Relaxed structures: Rb3Sb

Biaxial strain was applied to Rb3Sb in the (0001) plane. Positive strain is tensile. The atoms and the rest of the lattice relaxed, so that the only stress is the imposed one.

Rb3Sb (P63/mmc), -2.4% biaxial strain in the (0001) plane, relaxed in PBEsol (VASP):
{"group": "P6_3/mmc", "cell": {"a": 6.138, "c": 11.216}, "sites": [["Rb", "2b", 0, 0, 0.25], ["Rb", "4f", "1/3", "2/3", 0.5829], ["Sb", "2c", "1/3", "2/3", 0.25]]}

Rb3Sb (P63/mmc), -1.2% biaxial strain in the (0001) plane, relaxed in PBEsol (VASP):
{"group": "P6_3/mmc", "cell": {"a": 6.213, "c": 11.168}, "sites": [["Rb", "2b", 0, 0, 0.25], ["Rb", "4f", "1/3", "2/3", 0.5824], ["Sb", "2c", "1/3", "2/3", 0.25]]}

Rb3Sb (P63/mmc), +1.2% biaxial strain in the (0001) plane, relaxed in PBEsol (VASP):
{"group": "P6_3/mmc", "cell": {"a": 6.364, "c": 11.09}, "sites": [["Rb", "2b", 0, 0, 0.25], ["Rb", "4f", "1/3", "2/3", 0.5814], ["Sb", "2c", "1/3", "2/3", 0.25]]}

Rb3Sb (P63/mmc), +2.4% biaxial strain in the (0001) plane, relaxed in PBEsol (VASP):
{"group": "P6_3/mmc", "cell": {"a": 6.44, "c": 11.057}, "sites": [["Rb", "2b", 0, 0, 0.25], ["Rb", "4f", "1/3", "2/3", 0.5809], ["Sb", "2c", "1/3", "2/3", 0.25]]}

Rb3Sb (P63/mmc), +2.4% biaxial strain in the (0001) plane, other dimensions held, relaxed in PBEsol (VASP):
{"group": "P6_3/mmc", "cell": {"a": 6.44, "c": 11.126}, "sites": [["Rb", "2b", 0, 0, 0.25], ["Rb", "4f", "1/3", "2/3", 0.5807], ["Sb", "2c", "1/3", "2/3", 0.25]]}
